Relaxed structures: Cu2HgGeS2Se2

In Cu2HgGeS2Se2, one Se atom in 8 was replaced by I or Bi. All runs used one cell of 32 atoms, in which the atoms and the lattice relaxed.

Cu2HgGeS2Se2 (C2), relaxed in PBEsol:
{"group": "C2", "cell": {"a": 12.036, "b": 5.601, "c": 5.613, "beta": 117.14}, "sites": [["Cu", "4c", 0.2499, 0.4969, 0.7204], ["Ge", "2b", 0, 0.0166, 0.5], ["Hg", "2a", 0, 0.5009, 0], ["S", "4c", 0.1338, 0.2342, 0.4017], ["Se", "4c", 0.1417, 0.7758, 0.8685]]}

Cu2HgGeS2Se2 (C2), relaxed in HSE06:
{"group": "C2", "cell": {"a": 12.197, "b": 5.651, "c": 5.662, "beta": 116.89}, "sites": [["Cu", "4c", 0.2493, 0.4987, 0.7201], ["Ge", "2b", 0, 0.0142, 0.5], ["Hg", "2a", 0, 0.5004, 0], ["S", "4c", 0.1286, 0.231, 0.4006], ["Se", "4c", 0.1369, 0.7786, 0.8624]]}

I substituting for Se in Cu2HgGeS2Se2 (C2), 1 in 8, relaxed in r2SCAN:
32
Lattice="-2.5832 5.6743 5.0653 -2.5496 -5.6906 5.1008 12.2126 -0.0364 0.05" pbc="T T T"
Cu 2.363 -0.01 1.377
S 6.685 -1.524 2.065
S 0.625 1.294 2.085
Ge -1.258 0.095 2.534
Ge 4.855 -2.784 2.586
S 2.968 -1.527 2.981
S 9.079 1.271 3.048
Cu 1.195 -2.85 3.605
Cu 1.18 2.882 3.619
Cu 7.545 -0.26 3.723
Se 5.591 -4.134 4.438
Se -0.494 -1.243 4.379
Se -0.557 4.407 4.376
I 5.596 1.418 4.603
Hg 9.601 2.809 5.084
Hg -2.446 -2.861 5.177
Hg 3.19 -0.304 5.209
Se 1.467 -4.111 5.665
Se 1.487 1.631 5.734
Se 7.587 4.405 5.805
Se 7.669 -1.381 5.86
Cu -0.261 0.059 6.45
Cu 5.877 -2.911 6.546
Cu 5.977 2.921 6.85
S -2.028 1.342 7.078
S 4.185 -1.54 7.183
Ge 2.177 -2.714 7.556
Ge -3.838 0.078 7.629
S 0.306 -1.43 8.058
S 6.537 1.262 8.264
Cu 4.726 -0.039 8.783
Hg 0.925 -0.041 10.159

I substituting for Se in Cu2HgGeS2Se2 (C2), 1 in 8, relaxed in PBEsol:
32
Lattice="-2.5617 5.6256 5.0259 -2.5299 -5.6348 5.0525 12.142 -0.0343 0.0634" pbc="T T T"
Cu 2.344 -0.01 1.372
S 6.67 -1.492 2.049
S 0.643 1.3 2.064
Ge -1.249 0.094 2.518
Ge 4.826 -2.755 2.568
S 2.929 -1.495 2.968
S 9.007 1.28 3.042
Cu 1.194 -2.818 3.579
Cu 1.178 2.85 3.602
Cu 7.486 -0.232 3.699
Se 5.578 -4.107 4.43
Se -0.477 -1.249 4.368
Se -0.536 4.356 4.365
I 5.574 1.418 4.568
Hg -2.445 -2.838 5.12
Hg 9.555 2.777 5.06
Hg 3.205 -0.294 5.173
Se 1.456 -4.087 5.605
Se 1.475 1.602 5.673
Se 7.612 -1.368 5.8
Se 7.545 4.357 5.751
Cu -0.246 0.056 6.397
Cu 5.853 -2.882 6.495
Cu 5.943 2.894 6.772
S -1.979 1.346 7.017
S 4.193 -1.511 7.132
Ge 2.172 -2.676 7.487
Ge -3.805 0.085 7.562
S 0.296 -1.402 8.011
S 6.483 1.272 8.202
Cu 4.712 -0.031 8.726
Hg 0.942 -0.037 10.083

I substituting for Se in Cu2HgGeS2Se2 (C2), 1 in 8, relaxed in HSE06:
32
Lattice="-2.5876 5.6796 5.0709 -2.5696 -5.7158 5.1206 12.2888 -0.0195 0.0595" pbc="T T T"
Cu 2.377 -0.017 1.398
S 6.676 -1.521 2.041
S 0.585 1.288 2.073
Ge -1.267 0.086 2.54
Ge 4.887 -2.786 2.595
S 3.017 -1.555 3.023
S 9.175 1.279 3.078
Cu 1.195 -2.877 3.639
Cu 1.191 2.871 3.64
Cu 7.587 -0.255 3.722
Se 5.602 -4.132 4.433
Se -0.513 -1.25 4.374
Se -0.57 4.422 4.363
I 5.623 1.401 4.624
Hg 9.682 2.838 5.11
Hg -2.465 -2.863 5.192
Hg 3.238 -0.263 5.204
Se 1.489 -4.13 5.731
Se 1.509 1.618 5.785
Se 7.661 4.422 5.839
Se 7.74 -1.368 5.897
Cu -0.263 0.026 6.482
Cu 5.93 -2.912 6.568
Cu 6.015 2.932 6.865
S -2.072 1.323 7.082
S 4.18 -1.53 7.165
Ge 2.229 -2.728 7.599
Ge -3.856 0.063 7.647
S 0.351 -1.472 8.112
S 6.625 1.263 8.304
Cu 4.769 -0.037 8.808
Hg 0.92 -0.013 10.142

Bi substituting for Se in Cu2HgGeS2Se2 (C2), 1 in 8, relaxed in r2SCAN:
32
Lattice="-2.5792 5.6294 5.0464 -2.5969 -5.6696 5.0823 12.2358 0.019 0.0095" pbc="T T T"
Cu 2.376 -0.028 1.412
S 6.583 -1.49 1.961
S 0.65 1.312 2.072
Ge 4.747 -2.754 2.53
Ge -1.233 0.117 2.5
S 2.908 -1.537 3.018
S 9.092 1.279 3.002
Cu 1.16 -2.857 3.618
Cu 7.54 -0.293 3.576
Cu 1.223 2.825 3.68
Se 5.57 -4.067 4.376
Se -0.526 -1.247 4.351
Se -0.554 4.371 4.359
Bi 5.884 1.535 4.559
Hg 3.605 0.099 5.017
Hg 9.626 2.84 5.032
Hg -2.489 -2.823 5.15
Se 1.426 -4.071 5.715
Se 1.418 1.543 5.742
Se 7.59 -1.348 5.803
Se 7.579 4.396 5.763
Cu 5.776 -2.868 6.523
Cu -0.311 -0.014 6.451
Cu 5.895 2.968 6.808
S 4.028 -1.515 7.059
S -2.079 1.287 7.069
Ge 2.207 -2.768 7.608
Ge 8.331 0.073 7.616
S 0.324 -1.513 8.031
S 6.471 1.264 8.206
Cu 4.667 -0.077 8.692
Hg 0.875 0.057 9.991

Bi substituting for Se in Cu2HgGeS2Se2 (C2), 1 in 8, relaxed in PBEsol:
32
Lattice="-2.5611 5.5761 5.0081 -2.5731 -5.6066 5.0362 12.1769 0.0128 0.0299" pbc="T T T"
Cu 2.364 -0.026 1.391
S 6.571 -1.459 1.939
S 0.685 1.327 2.043
Ge 4.731 -2.721 2.521
Ge -1.217 0.134 2.465
S 2.882 -1.491 3.008
S 9.018 1.267 3
Cu 1.162 -2.816 3.589
Cu 7.533 -0.327 3.567
Cu 1.22 2.806 3.651
Se -0.502 -1.234 4.326
Se -0.54 4.31 4.347
Se 5.577 -4.033 4.371
Bi 5.894 1.509 4.558
Hg 3.579 0.094 4.986
Hg 9.57 2.798 5.004
Hg -2.474 -2.779 5.088
Se 1.426 -4.034 5.652
Se 1.415 1.52 5.678
Se 7.523 4.325 5.72
Se 7.543 -1.353 5.763
Cu -0.301 -0.01 6.395
Cu 5.749 -2.845 6.485
Cu 5.875 2.942 6.804
S 4.04 -1.484 7.005
S -2.026 1.301 7.005
Ge 2.204 -2.743 7.56
Ge 8.309 0.08 7.574
S 0.322 -1.473 7.978
S 6.423 1.253 8.175
Cu 4.653 -0.088 8.647
Hg 0.902 0.063 9.926

Bi substituting for Se in Cu2HgGeS2Se2 (C2), 1 in 8, relaxed in HSE06:
32
Lattice="-2.5741 5.627 5.0404 -2.598 -5.7044 5.1146 12.29 0.0258 0.042" pbc="T T T"
Cu 2.397 -0.028 1.414
S 6.582 -1.493 1.977
S 0.601 1.295 2.056
Ge -1.244 0.087 2.523
Ge 4.78 -2.772 2.564
S 2.964 -1.547 3.052
S 9.17 1.282 3.05
Cu 7.614 -0.327 3.605
Cu 1.181 -2.87 3.654
Cu 1.23 2.822 3.68
Se -0.578 4.369 4.339
Se 5.574 -4.085 4.404
Se -0.547 -1.268 4.365
Bi 5.902 1.524 4.591
Hg 3.632 0.064 5.054
Hg 9.683 2.824 5.086
Hg -2.495 -2.862 5.171
Se 1.462 -4.093 5.781
Se 1.472 1.54 5.769
Se 7.654 4.396 5.801
Se 7.66 -1.354 5.86
Cu -0.264 -0.026 6.482
Cu 5.821 -2.884 6.563
Cu 5.954 2.994 6.879
S 4.029 -1.541 7.08
S -2.097 1.257 7.081
Ge 2.253 -2.804 7.667
Ge 8.395 0.044 7.668
S 0.376 -1.558 8.08
S 6.554 1.24 8.246
Cu 4.699 -0.093 8.725
Hg 0.877 0.044 9.993
